Fe6As2P (Imm2)

The starting structure is that of Cr2P (Imm2), with Cr replaced by Fe, and the P on one of its sites replaced by As.

VASP relaxed the atoms and the lattice in PBE, with PBE PAW potentials (P, Fe_pv, As), a 520 eV cutoff, Gaussian smearing of 0.1 eV and 6×6×6 k-points along the computed cell's own vectors. The spins are collinear and spin–orbit coupling is left out, so no moment has an orbital part. An atom's moment is the part within a sphere round it, so the atoms' moments needn't add up to the cell's. In a test, such moments on V to Ni lay typically 0.2 to 0.4 μB from measured ordered moments.

Computing times, on virtual CPUs of a shared server
Method | k-points | Work | Runs | Total CPU time
PBE (VASP) | 6×6×6 | 1 cell of 18 atoms, relaxed | 6 | 19 h
A total includes any relaxation, mostly from another method's geometry, and further runs for band edges, spin states, other properties or references, whose cells and meshes can differ.

The PBE formation energy is against the pure elements, each relaxed by the same method, and has no fitted corrections. In a test on known compounds, such values lay typically 0.05 eV per atom from measured enthalpies, and over 0.18 in one case of ten. It doesn't show whether the crystal is stable against other compounds.

The crystal is orthorhombic (Imm2). Its 18-atom cell in JSON:
{"lattice_angstrom": [[-3.2949, 5.2257, 3.1173], [3.2949, -5.2257, 3.1173], [3.2949, 5.2257, -3.1173]], "species": ["P", "P", "Fe", "Fe", "Fe", "Fe", "Fe", "Fe", "Fe", "Fe", "Fe", "Fe", "Fe", "Fe", "As", "As", "As", "As"], "fractional": [[0.9382, 0.4382, 0.5], [0.0278, 0.0278, 0.0], [0.7506, 0.5386, 0.7881], [0.7506, 0.9625, 0.2119], [0.0032, 0.8427, 0.5913], [0.2514, 0.4119, 0.4087], [0.0032, 0.4119, 0.1605], [0.2514, 0.8427, 0.8395], [0.5778, 0.2726, 0.3052], [0.9673, 0.2726, 0.6948], [0.6453, 0.8482, 0.7971], [0.0511, 0.8482, 0.2029], [0.4053, 0.9053, 0.5], [0.3702, 0.3702, 0.0], [0.3355, 0.7306, 0.0635], [0.6671, 0.272, 0.9365], [0.3355, 0.272, 0.6049], [0.6671, 0.7306, 0.3951]]}

Spin moments in μB, in the same order of atoms:
PBE: −0.05 −0.06 1.05 1.05 1.44 1.44 1.44 1.44 1.77 1.77 2.34 2.34 2.56 0.97 −0.07 −0.07 −0.07 −0.07

Net spin moment of the 18-atom cell: PBE gives 18.83 μB
Formation energy: PBE gives −0.235 eV/atom
Volume: PBE gives 11.93 Å³ per atom

In PBE the state given has parallel spins, and no gap or one of under 0.1 eV. Its spins started with sizes of 3 μB on Fe. The crystal was first relaxed from a start with parallel spins, and two other patterns of signs were then tried at that geometry. Both ended with much the same moments as the first. An order that wasn't tried may lie lower. The relaxation kept the symmetry of the atoms and their starting spins. Any distortions of under 0.02 Å were then averaged out.